Relaxed structures: GaAl3N4

In GaAl3N4, one N atom in 16 was replaced by C, O or Si. All runs used one cell of 32 atoms, in which the atoms and the lattice relaxed.

O substituting for N in GaAl3N4 (P-43m), 1 in 16, spin-polarized, relaxed in PBEsol (VASP):
{"group": "R3m", "cell": {"a": 12.462, "c": 7.666}, "sites": [["Al", "9b", 0.0835, 0.167, 0.6659], ["Al", "9b", 0.1708, 0.0854, 0.3362], ["Al", "18c", 0.0831, 0.4164, 0.667], ["Ga", "3a", 0, 0, 0.9829], ["Ga", "9b", 0.1669, 0.3338, 0.3338], ["N", "9b", 0.0854, 0.1709, 0.9144], ["N", "9b", 0.1629, 0.0815, 0.5809], ["N", "9b", 0.1668, 0.3336, 0.5887], ["N", "18c", 0.0856, 0.416, 0.9147], ["O", "3a", 0, 0, 0.2674]]}

Si substituting for N in GaAl3N4 (P-43m), 1 in 16, spin-polarized, relaxed in PBEsol (VASP):
{"group": "R3m", "cell": {"a": 12.676, "c": 7.77}, "sites": [["Al", "9b", 0.0842, 0.1683, 0.6616], ["Al", "9b", 0.1951, 0.0975, 0.3485], ["Al", "18c", 0.088, 0.4177, 0.6672], ["Ga", "3a", 0, 0, 0.9632], ["Ga", "9b", 0.0038, 0.5019, 0.0052], ["N", "9b", 0.0001, 0.5, 0.255], ["N", "9b", 0.0877, 0.1754, 0.9048], ["N", "9b", 0.1685, 0.0842, 0.5895], ["N", "18c", 0.0785, 0.4081, 0.9154], ["Si", "3a", 0, 0, 0.2477]]}
